Relaxed structures: AuCoS2

One point defect at a time was put into AuCoS2: Au-on-S antisite; S-on-Au antisite. The perfect cell has 32 atoms. Its lattice was held, and the atoms relaxed.

A neutral Au-on-S antisite in AuCoS2 (P2/c), 32-atom cell, relaxed in r2SCAN:
32
Lattice="5.9654 0 5.8299 -0.8189 6.7237 5.8223 -0.8189 -6.7237 5.8223" pbc="T T T"
S 0.759 -0.955 2.6
S 0.362 -2.491 5.501
Au 0.848 0.707 5.525
S 0.415 4.145 5.565
Au 2.531 -1.649 5.81
Au 2.496 2.799 5.896
S 4.744 -0.94 6.123
Co -1.016 -2.571 7.277
Co 5.721 0.783 7.29
S -0.041 -4.336 8.425
S -0.031 -0.941 8.423
S -0.041 2.417 8.405
Au 2.151 -1.712 8.735
Au 2.158 1.647 8.67
Au 2.153 4.988 8.735
Au 2.137 -5.122 8.785
S 4.318 -2.537 9.026
S 4.343 0.844 9.055
S 4.36 4.202 9.052
Co 5.334 -4.244 10.181
Co 5.277 -0.907 10.173
Co 5.33 2.461 10.182
S -0.458 0.857 11.344
Au 1.752 1.666 11.634
Au 1.712 -1.218 11.66
S 3.971 2.389 11.947
S 3.974 -4.264 11.977
S 4.006 -0.892 11.981
Co 4.918 0.781 13.113
Co 4.911 4.139 13.104
S 3.523 0.848 14.881
Co 4.52 -0.895 16.004

A neutral Au-on-S antisite in AuCoS2 (P2/c), 32-atom cell, relaxed in PBEsol:
32
Lattice="5.8992 0 5.7549 -0.8182 6.6234 5.7559 -0.8182 -6.6234 5.7559" pbc="T T T"
S 0.728 -0.934 2.578
S 0.318 -2.459 5.438
Au 0.898 0.672 5.478
S 0.378 4.092 5.506
Au 2.501 -1.68 5.736
Au 2.463 2.813 5.801
S 4.698 -0.936 6.033
Co -1.021 -2.556 7.199
Co 5.638 0.755 7.196
S -0.066 -4.289 8.335
S -0.049 -0.936 8.32
S -0.068 2.388 8.309
Au 2.123 -1.689 8.643
Au 2.127 1.657 8.564
Au 2.117 4.89 8.625
Au 2.105 -5.082 8.677
S 4.283 -2.499 8.92
S 4.295 0.832 8.938
S 4.33 4.123 8.946
Co 5.263 -4.176 10.053
Co 5.199 -0.87 10.057
Co 5.276 2.411 10.076
S -0.481 0.837 11.227
Au 1.653 -1.116 11.531
Au 1.712 1.711 11.495
S 3.922 -4.206 11.825
S 3.96 -0.885 11.841
S 3.944 2.356 11.807
Co 4.867 0.756 12.94
Co 4.84 4.071 12.95
S 3.498 0.824 14.689
Co 4.454 -0.876 15.801

A neutral S-on-Au antisite in AuCoS2 (P2/c), 32-atom cell, relaxed in r2SCAN:
32
Lattice="5.9654 0 5.8299 -0.8189 6.7237 5.8223 -0.8189 -6.7237 5.8223" pbc="T T T"
S 0.808 -0.864 2.625
Co -0.61 -0.816 4.385
Co -0.607 2.551 4.4
S 0.392 -2.453 5.516
S 0.37 0.934 5.547
S 0.389 4.285 5.512
Au 2.582 -1.671 5.831
Au 2.551 1.732 5.888
S 4.767 -0.896 6.153
Co -1.011 -2.512 7.284
Co 5.747 0.848 7.303
Co -0.983 4.216 7.281
S -0.033 -4.255 8.431
S -0.03 -0.886 8.434
S -0.039 2.479 8.44
Au 2.149 -5.033 8.731
Au 2.166 -1.674 8.74
Au 2.175 5.063 8.747
Au 2.127 1.639 8.86
S 4.369 -2.428 9.047
S 4.356 4.262 9.046
S 4.356 0.918 9.092
Co 5.328 -4.179 10.196
S -0.54 0.908 11.296
Au 1.77 -1.728 11.645
S 1.416 1.333 11.554
S 3.938 -4.243 11.985
S 3.956 -0.899 11.974
S 3.979 2.554 11.994
Co 4.93 0.88 13.118
S 3.514 0.923 14.868
Co 4.519 -0.828 16.019

A neutral S-on-Au antisite in AuCoS2 (P2/c), 32-atom cell, relaxed in PBEsol:
32
Lattice="5.8992 0 5.7549 -0.8182 6.6234 5.7559 -0.8182 -6.6234 5.7559" pbc="T T T"
Co -0.204 0.821 1.449
S 0.78 -0.859 2.597
Co -0.614 -0.789 4.333
S 0.371 -2.412 5.455
S 0.335 0.921 5.485
S 0.353 4.217 5.451
Au 2.546 -1.61 5.759
Au 2.514 1.709 5.831
S 4.733 -0.879 6.072
Co -1.007 -2.494 7.201
Co -0.992 4.138 7.201
S -0.059 -4.193 8.344
S -0.061 -0.873 8.337
S -0.07 2.433 8.339
Au 2.117 -4.959 8.633
Au 2.131 -1.641 8.635
Au 2.142 4.989 8.642
Au 2.086 1.594 8.775
S 4.327 -2.391 8.933
S 4.316 4.2 8.93
S 4.318 0.9 8.967
Co 5.268 -4.102 10.069
Co 5.28 2.523 10.1
S -0.538 0.9 11.169
S 1.453 1.37 11.418
Au 1.735 -1.722 11.509
S 3.904 -4.183 11.837
S 3.91 -0.894 11.825
S 3.915 2.497 11.842
Co 4.852 0.841 12.96
S 3.476 0.907 14.692
Co 4.456 -0.8 15.828
